Relaxed structures: MoSSe

One point defect at a time was put into MoSSe: S vacancy (site 1 of 3); Se vacancy (site 2 of 3); Mo vacancy (site 2 of 3). The perfect cell has 27 atoms. Its lattice was held, and the atoms relaxed.

A neutral S vacancy (site 1 of 3) in MoSSe (Cm), 27-atom cell, relaxed in PBE+D3(BJ) (GPAW):
26
Lattice="6.2544 -4.8234 0.0882 6.2544 4.8234 0.0882 -5.0685 0 8.1748" pbc="T T T"
Se 1.753 -1.608 0.693
Se 1.771 1.626 0.692
Se 8.025 -0.019 0.78
Se 4.717 3.216 1.247
Se 4.707 -3.184 1.314
Se 4.707 -0.031 1.314
Mo 0.248 0.023 1.896
Mo 6.537 -1.608 2.02
Mo 6.502 1.584 1.984
S 2.043 -3.214 3.487
S 2.043 -0.001 3.487
S 2.068 3.216 3.47
S -1.037 0.059 3.91
S 5.218 1.549 3.998
Mo 0.664 1.635 4.547
Mo 0.604 -1.608 4.58
Mo 6.918 -0.027 4.635
Se -3.657 0.013 6.059
Se 2.597 1.594 6.147
Se 2.567 -1.608 6.159
S -0.634 -1.608 6.633
S -0.615 1.639 6.568
S 5.64 -0.031 6.656
Mo 1.009 -3.216 7.325
Mo 1.009 0.001 7.325
Mo 1.027 3.216 7.288

A neutral Se vacancy (site 2 of 3) in MoSSe (Cm), 27-atom cell, relaxed in PBE+D3(BJ) (GPAW):
26
Lattice="6.2544 -4.8234 0.0882 6.2544 4.8234 0.0882 -5.0685 0 8.1748" pbc="T T T"
Se 1.769 -1.519 0.697
Se 8.023 -0.089 0.786
Se 4.625 -3.216 1.248
Se 4.701 0.012 1.267
Se 4.701 3.203 1.267
Mo 6.443 -1.665 1.943
Mo 0.189 0.057 1.855
Mo 6.538 1.608 1.966
S 2.017 0.048 3.403
S 2.081 -3.216 3.462
S 8.272 -1.655 3.491
S -1.04 -0.026 3.9
S 5.214 -1.582 3.988
S 5.268 1.608 3.994
Mo 0.668 -1.608 4.571
Mo 0.616 1.608 4.556
Mo 6.922 0.001 4.659
Se -3.639 0.036 6.138
Se 2.616 -1.644 6.226
Se 2.582 1.608 6.16
S -0.596 -1.637 6.621
S -0.589 1.608 6.638
S 5.658 0.029 6.709
Mo 1.04 -0.027 7.335
Mo 1.04 3.242 7.335
Mo 1.018 -3.216 7.397

A neutral Mo vacancy (site 2 of 3) in MoSSe (Cm), 27-atom cell, spin-polarized, relaxed in PBE+D3(BJ) (GPAW):
26
Lattice="6.2544 -4.8234 0.0882 6.2544 4.8234 0.0882 -5.0685 0 8.1748" pbc="T T T"
Se 1.775 -1.584 0.653
Se 1.775 1.584 0.653
Se 8.039 0 0.818
Se 4.698 -3.21 1.271
Se 4.745 0 1.322
Se 4.698 3.21 1.271
Mo 0.248 0 1.869
Mo 6.539 -1.646 2.017
Mo 6.539 1.646 2.017
S 2.069 -3.155 3.455
S 2.049 0 3.453
S 2.069 3.155 3.455
S -1.033 0 3.895
S 5.281 -1.638 4.02
S 5.281 1.638 4.02
Mo 0.624 -1.582 4.579
Mo 0.624 1.582 4.579
Se 8.685 0 6.079
Se 2.586 -1.616 6.167
Se 2.586 1.616 6.167
S -0.627 -1.59 6.634
S -0.627 1.59 6.634
S 5.623 0 6.742
Mo 0.992 -3.23 7.308
Mo 1.034 0 7.347
Mo 0.992 3.23 7.308
